Relaxed structures: BaSe2

In BaSe2, a fraction x of the Se atoms was replaced by S. Every composition used one cell of 12 atoms with 8 of these sites, and the atoms and the lattice relaxed.

BaSe2 (C2/c), relaxed in LDA (our DFT code):
{"group": "C2/c", "cell": {"a": 9.424, "b": 4.793, "c": 9.13, "beta": 116.64}, "sites": [["Ba", "4e", 0, 0.1192, 0.25], ["Se", "8f", 0.1533, 0.3813, 0.0275]]}

BaSe2 (C2/c), relaxed in WC (SIESTA):
{"group": "C2/c", "cell": {"a": 9.658, "b": 4.846, "c": 9.226, "beta": 116.41}, "sites": [["Ba", "4e", 0, 0.1173, 0.25], ["Se", "8f", 0.1544, 0.3861, 0.0293]]}

Ba2Se3S (Pc), relaxed in r2SCAN (our DFT code):
{"group": "Pc", "cell": {"a": 9.325, "b": 4.929, "c": 9.783, "beta": 118.97}, "sites": [["Ba", "2a", 0.2444, 0.1239, 0.4956], ["Ba", "2a", 0.7568, 0.3884, 0.5048], ["S", "2a", 0.1385, 0.3869, 0.1592], ["Se", "2a", 0.3648, 0.3863, 0.8385], ["Se", "2a", 0.6271, 0.1198, 0.1564], ["Se", "2a", 0.8684, 0.1147, 0.8455]]}

Ba2Se3S (Pc), relaxed in WC (SIESTA):
{"group": "Pc", "cell": {"a": 9.168, "b": 4.815, "c": 9.838, "beta": 120.11}, "sites": [["Ba", "2a", 0.2437, 0.135, 0.4931], ["Ba", "2a", 0.7581, 0.3762, 0.5071], ["S", "2a", 0.133, 0.3719, 0.1549], ["Se", "2a", 0.3705, 0.3715, 0.8393], ["Se", "2a", 0.6212, 0.1362, 0.1552], ["Se", "2a", 0.8735, 0.1317, 0.8504]]}

Ba4Se3S5 (P1), relaxed in WC (SIESTA):
12
Lattice="-0.0169 4.7615 0.0148 -4.1028 0.0395 8.0982 9.2986 -0.033 0.0627" pbc="T T T"
S 1.401 1.759 0.215
S 5.987 4.127 0.224
Ba 3.621 3.015 2.025
Ba 8.271 0.567 2.079
Se 5.891 1.799 3.895
Se 1.241 4.153 3.882
S 3.925 0.581 4.318
S -0.741 2.95 4.28
Ba 1.521 1.745 6.132
Ba -3.031 4.231 6.09
Se 3.854 2.983 7.938
S -0.866 0.696 7.976

Ba4SeS7 (P1), relaxed in r2SCAN (our DFT code):
12
Lattice="-0.0212 4.8089 0.0127 -4.2664 0.0391 8.0555 9.4199 -0.0404 -0.0611" pbc="T T T"
S 1.442 1.675 0.149
S 6.129 4.093 0.139
Ba 8.312 0.706 1.944
Ba 3.677 3.023 1.967
S 5.832 1.665 3.822
Se 1.183 4.161 3.795
S 3.998 0.665 4.188
S -0.772 3.101 4.206
Ba 1.498 1.759 6.052
Ba -3.216 4.141 6.053
S -0.993 0.708 7.873
S 3.703 3.148 7.857

Ba4SeS7 (P1), relaxed in WC (SIESTA):
12
Lattice="-0.0202 4.72 0.0181 -4.0794 0.0476 8.0345 9.1769 -0.0392 0.0269" pbc="T T T"
S 1.381 1.689 0.183
S 5.941 4.067 0.194
Ba 8.103 0.654 2.023
Ba 3.607 2.933 2.01
Se 1.221 4.151 3.803
S 5.752 1.7 3.888
S -0.754 2.98 4.217
S 3.913 0.607 4.255
Ba -3.066 4.109 6.049
Ba 1.517 1.773 6.07
S -0.86 0.658 7.881
S 3.708 3.05 7.903

BaS2 (C2/c), relaxed in LDA (our DFT code):
{"group": "C2/c", "cell": {"a": 8.983, "b": 4.637, "c": 8.899, "beta": 117.91}, "sites": [["Ba", "4e", 0, 0.1407, 0.25], ["S", "8f", 0.1581, 0.3566, 0.0221]]}
